Crystal record: MnNiN (P21212)

This crystal was modelled from Mn2N (Pnnm) by making a 2 + 2 superlattice of Mn and Ni (001) planes.

Method
Structure relaxed by PBEsol in the program Quantum ESPRESSO. Also run on that structure: r2SCAN (VASP). Relaxed separately: the machine-learned potential SevenNet-0.

Computing times, on virtual CPUs of a shared Intel Xeon server
Method | k-points | One run
PBEsol (Quantum ESPRESSO) | 8×7×6 | 2.9 min on 16 CPUs
r2SCAN (VASP) | 8×7×6 | not given
MGGAC (VASP) | 8×7×6 | not given
HSE06 (VASP) | 4×4×4 | not given
SevenNet-0 | n/a | under 1 s on 1 CPU
One run is the wall time to compute the 12-atom cell from scratch, at fixed geometry with those k-points, plus any analysis of its bands, orbitals and charges, which differs between methods.

The formation energy's elemental references include antiferromagnetic fcc Mn. The density of states is a broadened average over interpolated bands, and can be 20% or more from the value at the Fermi level itself. The spins were started parallel, and another order may lie lower.

Properties
Property | PBEsol | SevenNet-0 | r2SCAN
Formation energy (eV/atom) | −0.211 | −0.121 | n/a
Spin moment per atom (μB) | 0.55 | n/a | 0.68
Volume per atom (Å³) | 9.23 | 9.77 | n/a
Bulk modulus (GPa) | n/a | 159 | n/a
Density of states within 0.4 eV of E_F (states/eV per atom) | 0.66 | n/a | 0.52

It has no band gap in PBEsol, and the states at the Fermi level are mainly Mn d and Ni d. PBEsol+DMFT in the program w2dynamics has no result, as it moved more charge than its fixed density allows.

Stability
At 0 K, SevenNet-0 finds no imaginary vibration in a supercell of 48 atoms.

Structure
The crystal is orthorhombic (P21212). Its primitive cell in POSCAR format:
MnNiN
1.0
4.2941 0 0
0 4.6771 0
0 0 5.5172
N Ni Mn
4 4 4
Direct
0 0 0.9885
0 0 0.5066
0.5 0.5 0.2615
0.5 0.5 0.7434
0.7475 0.6723 0.0059
0.2525 0.3277 0.0059
0.2475 0.8277 0.2441
0.7525 0.1723 0.2441
0.7493 0.6675 0.4994
0.2507 0.3325 0.4994
0.2493 0.8325 0.7506
0.7507 0.1675 0.7506